Relaxed structures: LaSc3Zn4

One point defect at a time was put into LaSc3Zn4: Sc vacancy (site 2 of 3); Sc vacancy (site 3 of 3); La interstitial. The perfect cell has 32 atoms. Its lattice was held, and the atoms relaxed.

LaSc3Zn4 (P4/mmm), relaxed in r2SCAN:
{"group": "P4/mmm", "cell": {"a": 4.861, "c": 6.954}, "sites": [["La", "1a", 0, 0, 0], ["Sc", "1b", 0, 0, 0.5], ["Sc", "1c", 0.5, 0.5, 0], ["Sc", "1d", 0.5, 0.5, 0.5], ["Zn", "4i", 0, 0.5, 0.2815]]}

LaSc3Zn4 (P4/mmm), relaxed in PBEsol:
{"group": "P4/mmm", "cell": {"a": 4.797, "c": 6.897}, "sites": [["La", "1a", 0, 0, 0], ["Sc", "1b", 0, 0, 0.5], ["Sc", "1c", 0.5, 0.5, 0], ["Sc", "1d", 0.5, 0.5, 0.5], ["Zn", "4i", 0, 0.5, 0.28]]}

A neutral Sc vacancy (site 2 of 3) in LaSc3Zn4 (P4/mmm), 32-atom cell, relaxed in r2SCAN (doubtful: the result may have an error that comes from the set-up or the analysis):
{"group": "I4/mmm", "cell": {"a": 9.723, "c": 13.909}, "sites": [["La", "8h", 0.232, 0.232, 0], ["Sc", "2b", 0, 0, 0.5], ["Sc", "4c", 0, 0.5, 0], ["Sc", "4d", 0, 0.5, 0.25], ["Sc", "4e", 0, 0, 0.2494], ["Sc", "8f", 0.25, 0.25, 0.25], ["Zn", "16n", 0, 0.2455, 0.365], ["Zn", "16n", 0, 0.2552, 0.1494]]}

A neutral Sc vacancy (site 2 of 3) in LaSc3Zn4 (P4/mmm), 32-atom cell, relaxed in PBEsol (doubtful: the result may have an error that comes from the set-up or the analysis):
{"group": "I4/mmm", "cell": {"a": 9.595, "c": 13.794}, "sites": [["La", "8h", 0.233, 0.233, 0.5], ["Sc", "2a", 0, 0, 0], ["Sc", "4c", 0, 0.5, 0], ["Sc", "4d", 0, 0.5, 0.25], ["Sc", "4e", 0, 0, 0.2489], ["Sc", "8f", 0.25, 0.25, 0.25], ["Zn", "16n", 0, 0.2463, 0.1335], ["Zn", "16n", 0, 0.2545, 0.3519]]}

A neutral Sc vacancy (site 3 of 3) in LaSc3Zn4 (P4/mmm), 32-atom cell, relaxed in r2SCAN:
{"group": "I4/mmm", "cell": {"a": 9.723, "c": 13.909}, "sites": [["La", "8f", 0.25, 0.25, 0.25], ["Sc", "2a", 0, 0, 0], ["Sc", "4c", 0, 0.5, 0], ["Sc", "4d", 0, 0.5, 0.25], ["Sc", "4e", 0, 0, 0.2474], ["Sc", "8h", 0.2486, 0.2486, 0], ["Zn", "16n", 0, 0.2103, 0.4004], ["Zn", "16n", 0, 0.249, 0.1109]]}

A neutral Sc vacancy (site 3 of 3) in LaSc3Zn4 (P4/mmm), 32-atom cell, relaxed in PBEsol:
{"group": "I4/mmm", "cell": {"a": 9.595, "c": 13.794}, "sites": [["La", "8f", 0.25, 0.25, 0.25], ["Sc", "2a", 0, 0, 0], ["Sc", "4c", 0, 0.5, 0], ["Sc", "4d", 0, 0.5, 0.25], ["Sc", "4e", 0, 0, 0.2474], ["Sc", "8h", 0.2478, 0.2478, 0], ["Zn", "16n", 0, 0.2126, 0.3998], ["Zn", "16n", 0, 0.2496, 0.1118]]}

A neutral La interstitial in LaSc3Zn4 (P4/mmm), 32-atom cell, relaxed in r2SCAN:
33
Lattice="0 9.7225 0 -9.7225 0 0 4.8613 4.8613 6.9543" pbc="T T T"
La -8.543 2.44 0
Sc -5.994 2.442 0
Sc -2.56 2.448 0
La -4.867 5.062 0
La -0.11 5.075 0
Sc -7.319 7.31 0
Sc -2.546 7.291 0
La -4.855 9.543 0
La -0.123 9.528 0
Zn -7.269 4.762 1.842
Zn -7.268 9.854 1.834
Zn -4.865 7.301 2.006
Zn -0.218 7.301 1.991
Zn -2.483 4.7 2.064
Zn -2.483 9.919 2.07
Zn -4.524 2.443 2.166
Zn -0.616 2.444 2.162
Sc -7.408 7.308 3.003
Sc 2.375 2.446 3.407
Sc -0.025 4.847 3.437
Sc -0.018 9.761 3.43
Sc -4.879 4.899 3.525
Sc -2.486 7.307 3.547
Sc -4.887 9.708 3.518
Sc -2.547 12.169 3.951
Zn -5.477 7.306 4.792
Zn 0.338 7.304 4.789
Zn 2.378 5.058 4.884
Zn 2.378 9.561 4.891
Zn -0.004 12.162 4.948
Zn -5.079 12.162 4.963
Zn -2.407 4.993 5.121
Zn -2.408 9.623 5.113

A neutral La interstitial in LaSc3Zn4 (P4/mmm), 32-atom cell, relaxed in PBEsol:
33
Lattice="0 9.5947 0 -9.5947 0 0 4.7973 4.7973 6.8968" pbc="T T T"
La -8.423 2.41 0
Sc -5.89 2.407 0
Sc -2.527 2.415 0
La -4.804 4.993 0
La -0.11 5.006 0
Sc -7.209 7.215 0
Sc -2.517 7.193 0
La -4.789 9.419 0
La -0.121 9.412 0
Zn -7.17 4.694 1.811
Zn -7.168 9.729 1.802
Zn -2.455 4.646 2.039
Zn -4.785 7.206 1.986
Zn -0.23 7.208 1.965
Zn -2.455 9.776 2.048
Zn -0.614 2.411 2.135
Zn -4.471 2.411 2.163
Sc -7.31 7.212 2.974
Sc 2.338 2.413 3.366
Sc -0.027 4.784 3.398
Sc -0.019 9.632 3.395
Sc -4.816 4.835 3.502
Sc -2.459 7.21 3.531
Sc -4.824 9.582 3.498
Sc -2.512 12.009 3.923
Zn 0.326 7.209 4.734
Zn 2.343 4.978 4.849
Zn -5.411 7.209 4.761
Zn 2.342 9.443 4.858
Zn -5.027 12.005 4.932
Zn 0.012 12.004 4.911
Zn -2.37 4.932 5.095
Zn -2.373 9.491 5.085
